Relaxed structures: Ag3VO4

In Ag3VO4, a fraction x of the V atoms was replaced by Nb. Every composition used one cell of 16 atoms with 2 of these sites, and the atoms and the lattice relaxed.

Ag3VO4 (C2/c), relaxed in PBEsol (Quantum ESPRESSO):
{"group": "C2/c", "cell": {"a": 9.869, "b": 5.0, "c": 10.045, "beta": 115.24}, "sites": [["Ag", "4a", 0, 0, 0], ["Ag", "8f", 0.2399, 0.4514, 0.0944], ["O", "8f", 0.0964, 0.3443, 0.3971], ["O", "8f", 0.1217, 0.2509, 0.7069], ["V", "4e", 0, 0.4495, 0.75]]}

Ag3VO4 (C2/c), relaxed in PW91 (SIESTA):
{"group": "C2/c", "cell": {"a": 10.29, "b": 5.06, "c": 10.329, "beta": 116.24}, "sites": [["Ag", "4a", 0, 0, 0], ["Ag", "8f", 0.238, 0.4538, 0.0958], ["O", "8f", 0.0928, 0.3287, 0.3986], ["O", "8f", 0.1198, 0.2716, 0.7134], ["V", "4e", 0, 0.4692, 0.75]]}

Ag6NbVO8 (C2), relaxed in PW91 (SIESTA):
{"group": "C2", "cell": {"a": 10.327, "b": 5.099, "c": 10.572, "beta": 116.47}, "sites": [["Ag", "4c", 0.0016, 0.9965, 0.2573], ["Ag", "4c", 0.2309, 0.4512, 0.8373], ["Ag", "4c", 0.2375, 0.5449, 0.3472], ["Nb", "2a", 0, 0.5187, 0], ["O", "4c", 0.0867, 0.6817, 0.6482], ["O", "4c", 0.0924, 0.3066, 0.1617], ["O", "4c", 0.1249, 0.2878, 0.4735], ["O", "4c", 0.1326, 0.7313, 0.9714], ["V", "2b", 0, 0.4815, 0.5]]}

Ag3NbO4 (C2/c), relaxed in PBEsol (Quantum ESPRESSO):
{"group": "C2/c", "cell": {"a": 9.827, "b": 5.088, "c": 10.53, "beta": 115.38}, "sites": [["Ag", "4a", 0, 0, 0], ["Ag", "8f", 0.2298, 0.449, 0.0861], ["Nb", "4e", 0, 0.4733, 0.75], ["O", "8f", 0.0872, 0.3121, 0.4092], ["O", "8f", 0.1417, 0.2627, 0.7266]]}

Ag3NbO4 (C2/c), relaxed in PW91 (SIESTA):
{"group": "C2/c", "cell": {"a": 10.386, "b": 5.145, "c": 10.743, "beta": 116.19}, "sites": [["Ag", "4a", 0, 0, 0], ["Ag", "8f", 0.2333, 0.4547, 0.0908], ["Nb", "4e", 0, 0.4791, 0.75], ["O", "8f", 0.0895, 0.3104, 0.409], ["O", "8f", 0.1336, 0.2693, 0.7243]]}
